Relaxed structures: La2Pd3CuAl4

In La2Pd3CuAl4, one Cu atom in 4 was replaced by Li or Ni. All runs used one cell of 40 atoms, in which the atoms and the lattice relaxed.

La2Pd3CuAl4 (P-4m2), relaxed in HSE06:
{"group": "P-4m2", "cell": {"a": 4.47, "c": 9.802}, "sites": [["Al", "1c", 0.5, 0.5, 0.5], ["Al", "1d", 0, 0, 0.5], ["Al", "2g", 0, 0.5, 0.1206], ["Cu", "1b", 0.5, 0.5, 0], ["La", "2g", 0, 0.5, 0.7576], ["Pd", "1a", 0, 0, 0], ["Pd", "2g", 0, 0.5, 0.3737]]}

Li substituting for Cu in La2Pd3CuAl4 (P-4m2), 1 in 4, relaxed in r2SCAN:
{"group": "I-4m2", "cell": {"a": 8.847, "c": 20.093}, "sites": [["Al", "2c", 0, 0.5, 0.25], ["Al", "2d", 0, 0.5, 0.75], ["Al", "4e", 0, 0, 0.2496], ["Al", "8h", 0.2498, 0.2502, 0.25], ["Al", "8i", 0, 0.2494, 0.443], ["Al", "8i", 0, 0.2673, 0.9359], ["Cu", "2b", 0, 0, 0.5], ["Cu", "4f", 0, 0.5, 0.0003], ["La", "8i", 0, 0.2427, 0.6224], ["La", "8i", 0, 0.2575, 0.1222], ["Li", "2a", 0, 0, 0], ["Pd", "8g", 0.2428, 0.2428, 0], ["Pd", "8i", 0, 0.2474, 0.813], ["Pd", "8i", 0, 0.2504, 0.3156]]}

Li substituting for Cu in La2Pd3CuAl4 (P-4m2), 1 in 4, relaxed in PBEsol:
{"group": "I-4m2", "cell": {"a": 8.775, "c": 19.923}, "sites": [["Al", "2c", 0, 0.5, 0.25], ["Al", "2d", 0, 0.5, 0.75], ["Al", "4e", 0, 0, 0.2499], ["Al", "8h", 0.2496, 0.2504, 0.25], ["Al", "8i", 0, 0.2493, 0.442], ["Al", "8i", 0, 0.2655, 0.936], ["Cu", "2b", 0, 0, 0.5], ["Cu", "4f", 0, 0.5, 0.0007], ["La", "8i", 0, 0.2437, 0.6222], ["La", "8i", 0, 0.2564, 0.1223], ["Li", "2a", 0, 0, 0], ["Pd", "8g", 0.244, 0.244, 0], ["Pd", "8i", 0, 0.2478, 0.8131], ["Pd", "8i", 0, 0.2503, 0.3156]]}

Li substituting for Cu in La2Pd3CuAl4 (P-4m2), 1 in 4, relaxed in HSE06:
{"group": "I-4m2", "cell": {"a": 8.957, "c": 19.627}, "sites": [["Al", "2c", 0, 0.5, 0.25], ["Al", "2d", 0, 0.5, 0.75], ["Al", "4e", 0, 0, 0.2497], ["Al", "8h", 0.2496, 0.2504, 0.25], ["Al", "8i", 0, 0.2507, 0.442], ["Al", "8i", 0, 0.2652, 0.9363], ["Cu", "2b", 0, 0, 0.5], ["Cu", "4f", 0, 0.5, 0.5], ["La", "8i", 0, 0.2454, 0.6216], ["La", "8i", 0, 0.2556, 0.1214], ["Li", "2a", 0, 0, 0], ["Pd", "8g", 0.2436, 0.2436, 0], ["Pd", "8i", 0, 0.2472, 0.8116], ["Pd", "8i", 0, 0.2499, 0.314]]}

Ni substituting for Cu in La2Pd3CuAl4 (P-4m2), 1 in 4, relaxed in r2SCAN:
{"group": "I-4m2", "cell": {"a": 8.795, "c": 20.13}, "sites": [["Al", "2c", 0, 0.5, 0.25], ["Al", "2d", 0, 0.5, 0.75], ["Al", "4e", 0, 0, 0.2504], ["Al", "8h", 0.2496, 0.2504, 0.25], ["Al", "8i", 0, 0.2445, 0.941], ["Al", "8i", 0, 0.2485, 0.4404], ["Cu", "2b", 0, 0, 0.5], ["Cu", "4f", 0, 0.5, 0.5003], ["La", "8i", 0, 0.2492, 0.1216], ["La", "8i", 0, 0.2512, 0.6216], ["Ni", "2a", 0, 0, 0], ["Pd", "8g", 0.2485, 0.2485, 0], ["Pd", "8i", 0, 0.2501, 0.815], ["Pd", "8i", 0, 0.2501, 0.3152]]}

Ni substituting for Cu in La2Pd3CuAl4 (P-4m2), 1 in 4, relaxed in PBEsol:
{"group": "I-4m2", "cell": {"a": 8.732, "c": 19.939}, "sites": [["Al", "2c", 0, 0.5, 0.25], ["Al", "2d", 0, 0.5, 0.75], ["Al", "4e", 0, 0, 0.2504], ["Al", "8h", 0.2496, 0.2504, 0.25], ["Al", "8i", 0, 0.2449, 0.9404], ["Al", "8i", 0, 0.249, 0.4398], ["Cu", "2b", 0, 0, 0.5], ["Cu", "4f", 0, 0.5, 0.5004], ["La", "8i", 0, 0.2489, 0.1212], ["La", "8i", 0, 0.2512, 0.6213], ["Ni", "2a", 0, 0, 0], ["Pd", "8g", 0.2488, 0.2488, 0], ["Pd", "8i", 0, 0.2501, 0.3151], ["Pd", "8i", 0, 0.2501, 0.8149]]}

Ni substituting for Cu in La2Pd3CuAl4 (P-4m2), 1 in 4, relaxed in HSE06:
{"group": "I-4m2", "cell": {"a": 8.906, "c": 19.674}, "sites": [["Al", "2c", 0, 0.5, 0.25], ["Al", "2d", 0, 0.5, 0.75], ["Al", "4e", 0, 0, 0.2503], ["Al", "8h", 0.2498, 0.2502, 0.25], ["Al", "8i", 0, 0.2425, 0.9412], ["Al", "8i", 0, 0.2485, 0.4402], ["Cu", "2b", 0, 0, 0.5], ["Cu", "4f", 0, 0.5, 0.5003], ["La", "8i", 0, 0.2493, 0.1213], ["La", "8i", 0, 0.2507, 0.6211], ["Ni", "2a", 0, 0, 0], ["Pd", "8g", 0.2481, 0.2481, 0], ["Pd", "8i", 0, 0.2501, 0.3138], ["Pd", "8i", 0, 0.2504, 0.814]]}
